Relaxed structures: Nb8As3P5

One point defect at a time was put into Nb8As3P5: P vacancy (site 2 of 3); As vacancy (site 1 of 2); Nb vacancy (site 3 of 5). The perfect cell has 32 atoms. Its lattice was held, and the atoms relaxed.

A neutral P vacancy (site 2 of 3) in Nb8As3P5 (Cmm2), 32-atom cell, relaxed in r2SCAN:
31
Lattice="0 -6.7614 0 -6.7721 0 0 3.386 3.3807 -11.5812" pbc="T T T"
P -1.693 -1.69 -9.675
P 1.693 -1.69 -9.684
P -1.693 1.69 -9.659
Nb -3.367 -3.34 -8.773
Nb -0.02 -3.342 -8.782
Nb -3.366 -0.039 -8.782
Nb -0.019 -0.04 -8.773
As -1.678 -3.378 -6.778
As 1.677 -3.393 -6.81
As -1.708 -0.003 -6.778
As 1.709 0.013 -6.81
Nb -3.392 -5.035 -5.751
Nb -3.392 -1.726 -5.76
Nb 0.006 -1.654 -5.76
Nb 0.006 1.654 -5.751
P -3.389 -3.373 -3.802
As 0.002 -3.373 -3.825
As -3.388 -0.008 -3.825
P 0.002 -0.008 -3.802
Nb -5.079 -5.071 -2.845
Nb -1.693 -5.071 -2.842
Nb -5.079 -1.69 -2.818
Nb -1.693 -1.69 -2.824
P -3.398 -5.072 -0.949
P 0.012 -5.07 -0.949
P -3.344 -1.69 -0.888
P -0.042 -1.691 -0.888
Nb -1.693 -6.716 -0.007
Nb -5.08 -3.375 -0.003
Nb -1.693 -3.426 -0.007
Nb -5.078 -0.006 -0.003

A neutral P vacancy (site 2 of 3) in Nb8As3P5 (Cmm2), 32-atom cell, relaxed in PBEsol:
31
Lattice="0 -6.7215 0 -6.7345 0 0 3.3673 3.3608 -11.4168" pbc="T T T"
P -1.684 -1.68 -9.532
P 1.684 -1.68 -9.542
P -1.684 1.68 -9.522
Nb -3.356 -3.329 -8.655
Nb -0.012 -3.331 -8.665
Nb -3.355 -0.03 -8.665
Nb -0.012 -0.032 -8.655
As -1.666 -3.359 -6.686
As 1.666 -3.371 -6.706
As -1.701 -0.001 -6.686
As 1.702 0.011 -6.706
Nb -3.371 -5.002 -5.668
Nb -3.37 -1.719 -5.678
Nb 0.003 -1.642 -5.678
Nb 0.004 1.642 -5.668
As 0.002 -3.353 -3.767
As -3.369 -0.007 -3.767
P -3.369 -3.353 -3.742
P 0.002 -0.008 -3.742
Nb -5.051 -5.041 -2.809
Nb -1.684 -5.041 -2.805
Nb -5.051 -1.68 -2.782
Nb -1.684 -1.68 -2.789
P -3.376 -5.042 -0.927
P 0.009 -5.041 -0.927
P -3.33 -1.68 -0.873
P -0.037 -1.681 -0.873
Nb -1.684 -6.686 -0.007
Nb -5.051 -3.358 -0.01
Nb -1.684 -3.396 -0.007
Nb -5.05 -0.003 -0.01

A neutral As vacancy (site 1 of 2) in Nb8As3P5 (Cmm2), 32-atom cell, relaxed in r2SCAN:
{"group": "Imm2", "cell": {"a": 6.761, "b": 6.772, "c": 23.162}, "sites": [["As", "2b", 0, 0.5, 0.6642], ["As", "4d", 0, 0.2512, 0.7919], ["As", "4d", 0, 0.2577, 0.2899], ["Nb", "2a", 0, 0, 0.3779], ["Nb", "2a", 0, 0, 0.879], ["Nb", "2b", 0, 0.5, 0.3784], ["Nb", "2b", 0, 0.5, 0.8786], ["Nb", "4c", 0.242, 0, 0.7457], ["Nb", "4c", 0.244, 0, 0.2477], ["Nb", "4d", 0, 0.2501, 0.0009], ["Nb", "4d", 0, 0.2504, 0.5014], ["Nb", "8e", 0.2496, 0.2479, 0.6234], ["P", "2a", 0, 0, 0.1637], ["P", "2a", 0, 0, 0.6632], ["P", "4c", 0.2475, 0.5, 0.042], ["P", "4c", 0.2494, 0.5, 0.5422], ["P", "8e", 0.249, 0.2498, 0.4185]]}

A neutral As vacancy (site 1 of 2) in Nb8As3P5 (Cmm2), 32-atom cell, relaxed in PBEsol:
{"group": "Imm2", "cell": {"a": 6.722, "b": 6.735, "c": 22.834}, "sites": [["As", "2b", 0, 0.5, 0.6638], ["As", "4d", 0, 0.2509, 0.7916], ["As", "4d", 0, 0.2575, 0.2899], ["Nb", "2a", 0, 0, 0.3781], ["Nb", "2a", 0, 0, 0.8792], ["Nb", "2b", 0, 0.5, 0.3787], ["Nb", "2b", 0, 0.5, 0.8788], ["Nb", "4c", 0.2432, 0, 0.7457], ["Nb", "4c", 0.2443, 0, 0.248], ["Nb", "4d", 0, 0.2497, 0.0009], ["Nb", "4d", 0, 0.2506, 0.5016], ["Nb", "8e", 0.2491, 0.2532, 0.1237], ["P", "2a", 0, 0, 0.1636], ["P", "2a", 0, 0, 0.6629], ["P", "4c", 0.2474, 0.5, 0.0416], ["P", "4c", 0.2498, 0.5, 0.5423], ["P", "8e", 0.2491, 0.2498, 0.4183]]}

A neutral Nb vacancy (site 3 of 5) in Nb8As3P5 (Cmm2), 32-atom cell, relaxed in r2SCAN:
31
Lattice="0 -6.7614 0 -6.7721 0 0 3.386 3.3807 -11.5812" pbc="T T T"
P -1.691 -1.664 -9.732
P 1.695 -1.733 -9.683
P -1.691 1.664 -9.732
P 1.695 1.733 -9.683
Nb -3.37 -3.381 -8.76
Nb -0.012 -3.381 -8.768
Nb -3.349 0 -8.771
Nb -0.035 0 -8.762
As -1.677 -3.381 -6.758
As 1.678 -3.381 -6.776
As 1.709 0 -6.791
As -1.708 0 -6.749
Nb -3.394 -5.032 -5.741
Nb -3.394 -1.729 -5.741
Nb 0.009 -1.656 -5.742
Nb 0.009 1.656 -5.742
P -3.373 -3.381 -3.803
As -0.021 -3.381 -3.827
As -3.434 0 -3.809
P 0.042 0 -3.787
Nb -1.695 -5.093 -2.838
Nb -5.078 -5.018 -2.806
Nb -5.078 -1.743 -2.806
Nb -1.695 -1.668 -2.838
P -3.358 -5.067 -0.933
P -0.028 -5.07 -0.934
P -3.358 -1.694 -0.933
P -0.028 -1.692 -0.934
Nb -5.08 -3.381 -0.031
Nb -1.693 -3.381 -0.015
Nb -1.694 0 -0.049

A neutral Nb vacancy (site 3 of 5) in Nb8As3P5 (Cmm2), 32-atom cell, relaxed in PBEsol:
31
Lattice="0 -6.7215 0 -6.7345 0 0 3.3673 3.3608 -11.4168" pbc="T T T"
P -1.682 -1.672 -9.617
P -1.682 1.672 -9.617
P 1.685 -1.713 -9.541
P 1.685 1.713 -9.541
Nb -0.013 -3.361 -8.652
Nb -3.33 0 -8.658
Nb -3.351 -3.361 -8.644
Nb -0.035 0 -8.65
As -1.665 -3.361 -6.664
As 1.666 -3.361 -6.68
As -1.7 0 -6.657
As 1.702 0 -6.697
Nb -3.374 -5 -5.661
Nb -3.374 -1.722 -5.661
Nb 0.009 -1.644 -5.661
Nb 0.009 1.644 -5.661
As -0.021 -3.361 -3.762
As -3.412 0 -3.755
P -3.353 -3.361 -3.736
P 0.041 0 -3.727
Nb -1.686 -5.065 -2.795
Nb -5.05 -5.001 -2.77
Nb -5.05 -1.72 -2.77
Nb -1.686 -1.657 -2.795
P -3.356 -5.053 -0.902
P -0.012 -5.056 -0.903
P -3.356 -1.668 -0.902
P -0.012 -1.665 -0.903
Nb -5.052 -3.361 -0.036
Nb -1.684 -3.361 -0.019
Nb -1.685 0 -0.041
